Relaxed structures: CdHgZnS3

Biaxial strain was applied to CdHgZnS3 in the (0001) plane. Positive strain is tensile. Indices refer to the conventional cell of the ordered crystal (P3m1). The atoms and the rest of the lattice relaxed, so that the only stress is the imposed one.

CdHgZnS3 (P3m1), relaxed in PBE+D3(BJ) (GPAW):
{"group": "P3m1", "cell": {"a": 4.027, "c": 9.986}, "sites": [["Cd", "1b", "1/3", "2/3", 0.3218], ["Hg", "1c", "2/3", "1/3", 0.6696], ["S", "1a", 0, 0, 0.7707], ["S", "1b", "1/3", "2/3", 0.0689], ["S", "1c", "2/3", "1/3", 0.4162], ["Zn", "1a", 0, 0, 0.0029]]}

CdHgZnS3 (P3m1), relaxed in r2SCAN (GPAW):
{"group": "P3m1", "cell": {"a": 4.038, "c": 10.022}, "sites": [["Cd", "1b", "1/3", "2/3", 0.3218], ["Hg", "1c", "2/3", "1/3", 0.6699], ["S", "1a", 0, 0, 0.7712], ["S", "1b", "1/3", "2/3", 0.0687], ["S", "1c", "2/3", "1/3", 0.4165], ["Zn", "1a", 0, 0, 0.0019]]}

CdHgZnS3 (P3m1), -2% biaxial strain in the (0001) plane, relaxed in PBE (VASP):
{"group": "P3m1", "cell": {"a": 4.007, "c": 10.244}, "sites": [["Cd", "1b", "1/3", "2/3", 0.3201], ["Hg", "1c", "2/3", "1/3", 0.6674], ["S", "1a", 0, 0, 0.7721], ["S", "1b", "1/3", "2/3", 0.0707], ["S", "1c", "2/3", "1/3", 0.4191], ["Zn", "1a", 0, 0, 0.0005]]}

CdHgZnS3 (P3m1), -2% biaxial strain in the (0001) plane, relaxed in PBE+D3(BJ) (GPAW):
{"group": "P3m1", "cell": {"a": 3.946, "c": 10.154}, "sites": [["Cd", "1b", "1/3", "2/3", 0.3186], ["Hg", "1c", "2/3", "1/3", 0.6659], ["S", "1a", 0, 0, 0.774], ["S", "1b", "1/3", "2/3", 0.0713], ["S", "1c", "2/3", "1/3", 0.4188], ["Zn", "1a", 0, 0, 0.0014]]}

CdHgZnS3 (P3m1), -1% biaxial strain in the (0001) plane, relaxed in PBE (VASP):
{"group": "P3m1", "cell": {"a": 4.047, "c": 10.166}, "sites": [["Cd", "1b", "1/3", "2/3", 0.3216], ["Hg", "1c", "2/3", "1/3", 0.6691], ["S", "1a", 0, 0, 0.7706], ["S", "1b", "1/3", "2/3", 0.0697], ["S", "1c", "2/3", "1/3", 0.4179], ["Zn", "1a", 0, 0, 0.0011]]}

CdHgZnS3 (P3m1), -1% biaxial strain in the (0001) plane, relaxed in PBE+D3(BJ) (GPAW):
{"group": "P3m1", "cell": {"a": 3.987, "c": 10.069}, "sites": [["Cd", "1b", "1/3", "2/3", 0.3202], ["Hg", "1c", "2/3", "1/3", 0.6677], ["S", "1a", 0, 0, 0.7723], ["S", "1b", "1/3", "2/3", 0.0701], ["S", "1c", "2/3", "1/3", 0.4175], ["Zn", "1a", 0, 0, 0.0022]]}

CdHgZnS3 (P3m1), +1% biaxial strain in the (0001) plane, relaxed in PBE (VASP):
{"group": "P3m1", "cell": {"a": 4.129, "c": 10.016}, "sites": [["Cd", "1b", "1/3", "2/3", 0.3245], ["Hg", "1c", "2/3", "1/3", 0.6723], ["S", "1a", 0, 0, 0.7677], ["S", "1b", "1/3", "2/3", 0.0679], ["S", "1c", "2/3", "1/3", 0.4156], ["Zn", "1a", 0, 0, 0.002]]}

CdHgZnS3 (P3m1), +1% biaxial strain in the (0001) plane, relaxed in PBE+D3(BJ) (GPAW):
{"group": "P3m1", "cell": {"a": 4.067, "c": 9.902}, "sites": [["Cd", "1b", "1/3", "2/3", 0.3234], ["Hg", "1c", "2/3", "1/3", 0.6714], ["S", "1a", 0, 0, 0.769], ["S", "1b", "1/3", "2/3", 0.0678], ["S", "1c", "2/3", "1/3", 0.4148], ["Zn", "1a", 0, 0, 0.0036]]}

CdHgZnS3 (P3m1), +2% biaxial strain in the (0001) plane, relaxed in PBE (VASP):
{"group": "P3m1", "cell": {"a": 4.17, "c": 9.943}, "sites": [["Cd", "1b", "1/3", "2/3", 0.3258], ["Hg", "1c", "2/3", "1/3", 0.6738], ["S", "1a", 0, 0, 0.7663], ["S", "1b", "1/3", "2/3", 0.0671], ["S", "1c", "2/3", "1/3", 0.4145], ["Zn", "1a", 0, 0, 0.0024]]}

CdHgZnS3 (P3m1), +2% biaxial strain in the (0001) plane, relaxed in PBE+D3(BJ) (GPAW):
{"group": "P3m1", "cell": {"a": 4.108, "c": 9.821}, "sites": [["Cd", "1b", "1/3", "2/3", 0.325], ["Hg", "1c", "2/3", "1/3", 0.6732], ["S", "1a", 0, 0, 0.7674], ["S", "1b", "1/3", "2/3", 0.0667], ["S", "1c", "2/3", "1/3", 0.4135], ["Zn", "1a", 0, 0, 0.0042]]}

CdHgZnS3 (P3m1), +2% biaxial strain in the (0001) plane, relaxed in r2SCAN (GPAW):
{"group": "P3m1", "cell": {"a": 4.119, "c": 9.862}, "sites": [["Cd", "1b", "1/3", "2/3", 0.3249], ["Hg", "1c", "2/3", "1/3", 0.6734], ["S", "1a", 0, 0, 0.768], ["S", "1b", "1/3", "2/3", 0.0668], ["S", "1c", "2/3", "1/3", 0.4141], ["Zn", "1a", 0, 0, 0.0029]]}

CdHgZnS3 (P3m1), +2% biaxial strain in the (0001) plane, other dimensions held, relaxed in PBE (VASP):
{"group": "P3m1", "cell": {"a": 4.17, "c": 10.09}, "sites": [["Cd", "1b", "1/3", "2/3", 0.325], ["Hg", "1c", "2/3", "1/3", 0.6726], ["S", "1a", 0, 0, 0.7672], ["S", "1b", "1/3", "2/3", 0.0683], ["S", "1c", "2/3", "1/3", 0.4155], ["Zn", "1a", 0, 0, 0.0013]]}

CdHgZnS3 (P3m1), +2% biaxial strain in the (0001) plane, other dimensions held, relaxed in PBE+D3(BJ) (GPAW):
{"group": "P3m1", "cell": {"a": 4.108, "c": 9.985}, "sites": [["Cd", "1b", "1/3", "2/3", 0.324], ["Hg", "1c", "2/3", "1/3", 0.6717], ["S", "1a", 0, 0, 0.7685], ["S", "1b", "1/3", "2/3", 0.0682], ["S", "1c", "2/3", "1/3", 0.4148], ["Zn", "1a", 0, 0, 0.0028]]}
